Relaxed structures: Pt4Ag

One point defect at a time was put into Pt4Ag: Ag vacancy; Pt vacancy (next to 12 Pt); Pt vacancy (next to 3 Ag and 9 Pt). The perfect cell has 35 atoms. Its lattice was held, and the atoms relaxed.

Pt4Ag (R-3m), relaxed in r2SCAN:
{"group": "R-3m", "cell": {"a": 2.773, "c": 35.096}, "sites": [["Ag", "3a", 0, 0, 0], ["Pt", "6c", 0, 0, 0.1994], ["Pt", "6c", 0, 0, 0.4012]]}

A neutral Ag vacancy in Pt4Ag (R-3m), 35-atom cell, relaxed in r2SCAN:
{"group": "R-3", "cell": {"a": 7.335, "c": 35.096}, "sites": [["Ag", "18f", 0.0539, 0.8075, 0.6667], ["Pt", "6c", 0, 0, 0.1996], ["Pt", "6c", 0, 0, 0.4007], ["Pt", "18f", 0.0471, 0.812, 0.0673], ["Pt", "18f", 0.0477, 0.8091, 0.2658], ["Pt", "18f", 0.0477, 0.8098, 0.8662], ["Pt", "18f", 0.0478, 0.8098, 0.4671]]}

A neutral Ag vacancy in Pt4Ag (R-3m), 35-atom cell, relaxed in PBEsol:
{"group": "R-3", "cell": {"a": 7.306, "c": 34.663}, "sites": [["Ag", "18f", 0.0533, 0.8075, 0.6667], ["Pt", "6c", 0, 0, 0.1996], ["Pt", "6c", 0, 0, 0.4006], ["Pt", "18f", 0.047, 0.812, 0.0672], ["Pt", "18f", 0.0476, 0.8097, 0.4671], ["Pt", "18f", 0.0477, 0.8097, 0.8663], ["Pt", "18f", 0.0477, 0.8091, 0.2659]]}

A neutral Pt vacancy (next to 12 Pt) in Pt4Ag (R-3m), 35-atom cell, relaxed in r2SCAN:
{"group": "R3", "cell": {"a": 7.335, "c": 35.096}, "sites": [["Ag", "3a", 0, 0, 0.0006], ["Ag", "9b", 0.0471, 0.8094, 0.6659], ["Ag", "9b", 0.1434, 0.4283, 0.9997], ["Pt", "3a", 0, 0, 0.4012], ["Pt", "3a", 0, 0, 0.5963], ["Pt", "3a", 0, 0, 0.8018], ["Pt", "9b", 0.0472, 0.8094, 0.0693], ["Pt", "9b", 0.0475, 0.8006, 0.8663], ["Pt", "9b", 0.0484, 0.8151, 0.2635], ["Pt", "9b", 0.0516, 0.8132, 0.4676], ["Pt", "9b", 0.1344, 0.4182, 0.199], ["Pt", "9b", 0.1423, 0.4292, 0.5982], ["Pt", "9b", 0.1434, 0.4292, 0.4011], ["Pt", "9b", 0.1485, 0.4329, 0.8029]]}

A neutral Pt vacancy (next to 12 Pt) in Pt4Ag (R-3m), 35-atom cell, relaxed in PBEsol:
{"group": "R3", "cell": {"a": 7.306, "c": 34.663}, "sites": [["Ag", "3a", 0, 0, 0.0004], ["Ag", "9b", 0.0469, 0.8092, 0.666], ["Ag", "9b", 0.1434, 0.4284, 0.9997], ["Pt", "3a", 0, 0, 0.4012], ["Pt", "3a", 0, 0, 0.5968], ["Pt", "3a", 0, 0, 0.8016], ["Pt", "9b", 0.0474, 0.8095, 0.069], ["Pt", "9b", 0.0481, 0.8148, 0.2637], ["Pt", "9b", 0.0483, 0.8021, 0.8663], ["Pt", "9b", 0.0506, 0.8121, 0.4676], ["Pt", "9b", 0.1358, 0.4193, 0.1992], ["Pt", "9b", 0.1422, 0.429, 0.5983], ["Pt", "9b", 0.1432, 0.4291, 0.4011], ["Pt", "9b", 0.148, 0.4329, 0.8026]]}

A neutral Pt vacancy (next to 3 Ag and 9 Pt) in Pt4Ag (R-3m), 35-atom cell, relaxed in r2SCAN:
{"group": "R3", "cell": {"a": 7.335, "c": 35.096}, "sites": [["Ag", "3a", 0, 0, 0.8579], ["Ag", "9b", 0.047, 0.8091, 0.5243], ["Ag", "9b", 0.1445, 0.4304, 0.8589], ["Pt", "3a", 0, 0, 0.0564], ["Pt", "3a", 0, 0, 0.4553], ["Pt", "3a", 0, 0, 0.6576], ["Pt", "9b", 0.0479, 0.8146, 0.3221], ["Pt", "9b", 0.0481, 0.8103, 0.1232], ["Pt", "9b", 0.0484, 0.8099, 0.7233], ["Pt", "9b", 0.0498, 0.8059, 0.9257], ["Pt", "9b", 0.1375, 0.4239, 0.2587], ["Pt", "9b", 0.1428, 0.428, 0.4561], ["Pt", "9b", 0.1435, 0.4294, 0.0554], ["Pt", "9b", 0.1437, 0.4278, 0.6573]]}

A neutral Pt vacancy (next to 3 Ag and 9 Pt) in Pt4Ag (R-3m), 35-atom cell, relaxed in PBEsol:
{"group": "R3", "cell": {"a": 7.306, "c": 34.663}, "sites": [["Ag", "3a", 0, 0, 0.4292], ["Ag", "9b", 0.0472, 0.8092, 0.0957], ["Ag", "9b", 0.1447, 0.4306, 0.4302], ["Pt", "3a", 0, 0, 0.027], ["Pt", "3a", 0, 0, 0.2289], ["Pt", "3a", 0, 0, 0.6279], ["Pt", "9b", 0.0477, 0.8143, 0.8937], ["Pt", "9b", 0.048, 0.8102, 0.6947], ["Pt", "9b", 0.0482, 0.8098, 0.2947], ["Pt", "9b", 0.0498, 0.8062, 0.4969], ["Pt", "9b", 0.1383, 0.4239, 0.83], ["Pt", "9b", 0.1427, 0.4281, 0.0275], ["Pt", "9b", 0.1435, 0.4278, 0.2286], ["Pt", "9b", 0.1435, 0.4292, 0.6271]]}
